Computed properties of CuCr2O3 (C2/m)

This crystal was derived from CuNi2O3 (Immm; itself made from NiO by substitution) by replacing Ni by Cr.

We optimised the atoms and lattice with plane-wave PBEsol in VASP, keeping the symmetry. We then ran the hybrid HSE06 (VASP) and r2SCAN (VASP) on the result.

Computing times, on virtual CPUs of a shared server
Method | k-points | One run
PBEsol (VASP) | 8×7×8 | 2.7 min on 16 CPUs
r2SCAN (VASP) | 8×7×8 | 12 min on 16 CPUs
HSE06 (VASP) | 4×4×4 | 62 min on 16 CPUs
One run is the wall time to compute the 12-atom cell from scratch, at fixed geometry with those k-points, plus any analysis of its bands, orbitals and charges, which differs between methods.

The cell's proportions changed by 35% as it relaxed. A machine-learned potential finds that this structure, once disturbed, distorts and gains at least 81 meV per atom. The HSE06 k-mesh misses a band edge, which was reached by a step of 0.21 eV along the PBEsol bands. Bulk CuCr2O3 was computed with one antiparallel order, which can lower its symmetry. At its relaxed geometry under PBEsol, the parallel order ends about 195 meV per magnetic atom higher, and no other order was tried.

Band gap (eV): PBEsol gives 0.07, HSE06 gives 1.86, r2SCAN gives 0.48
Formation energy (eV/atom): PBEsol gives −1.217
Spin moment per atom (μB): PBEsol gives 0.17, HSE06 gives 0.17, r2SCAN gives 0.16
Volume per atom (Å³): PBEsol gives 9.97

The PBEsol gap is so narrow that the bands may be crossed or inverted. The machine-learned potential MACE-MPA-0 has no result, as it relaxes the crystal to another structure.

data_CuCr2O3
_symmetry_space_group_name_H-M 'C2/m'
_symmetry_Int_Tables_number 12
_cell_length_a 5.438
_cell_length_b 8.799
_cell_length_c 5.385
_cell_angle_alpha 90
_cell_angle_beta 111.79
_cell_angle_gamma 90
loop_
_atom_site_label
_atom_site_fract_x
_atom_site_fract_y
_atom_site_fract_z
O1 0.1141 0.3161 0.2791
O2 0.0763 0 0.2869
Cr1 0 0.1594 0
Cu1 0 0.5 0
Cr2 0 0.1709 0.5
Cu2 0 0.5 0.5